Computed properties of Cs2Ga3 (I4/mmm)

The starting structure is a calculated one, made by putting other elements into a structure from the Materials Project or the Crystallography Open Database and relaxing it with the learned potential PET-OMat.

Method
r2SCAN: meta-GGA DFT (our DFT code), gave the structure
HSE06: hybrid DFT (VASP), at the r2SCAN geometry
PBEsol: plane-wave DFT (our DFT code), relaxed for itself
PET-MAD-S 1.6: machine-learned potential, relaxed for itself

Computing times, on virtual CPUs of a shared AMD EPYC server
Method | k-points | One run
r2SCAN (our DFT code) | 4×4×4 | 50 s on 1 CPU
r2SCAN (VASP) | 4×4×4 | not given
PBEsol (our DFT code) | 4×4×4 | 25 s on 1 CPU
r2SCAN+SOC (our DFT code) | 4×4×4 | 58 s on 2 CPUs
HSE06 (VASP) | 2×2×2 | not given
PET-MAD-S 1.6 | n/a | under 1 s on 1 CPU
One run is the wall time to compute the 10-atom cell from scratch, at fixed geometry with those k-points, plus any analysis of its bands, orbitals and charges, which differs between methods.

Structure
{"space_group": "I4/mmm (No. 139)", "abc_angstrom": [6.2, 6.2, 16.626], "angles": [90, 90, 90], "sites": [["Ga", "4e", 0, 0, 0.1227], ["Ga", "8i", 0, 0.2934, 0], ["Cs", "4d", 0, 0.5, 0.25], ["Cs", "4e", 0, 0, 0.3892]]}

Properties
Property | r2SCAN | HSE06 | PBEsol | PET-MAD-S 1.6
Band gap (eV) | 0.04 | 0.17 | 0.00 | n/a
Formation energy (eV/atom) | −0.218 | n/a | −0.166 | −0.219
Volume per atom (Å³) | 31.95 | n/a | 30.66 | 31.60
Bulk modulus (GPa) | n/a | n/a | 20 | 23
Shear modulus (GPa) | n/a | n/a | 16 | 18
Debye temperature from elasticity (K) | n/a | n/a | 185 | 200
Highest TO phonon at Γ (cm⁻¹) | n/a | n/a | 257 | 253

Stability
At 0 K, PBEsol finds no imaginary vibration at the zone centre.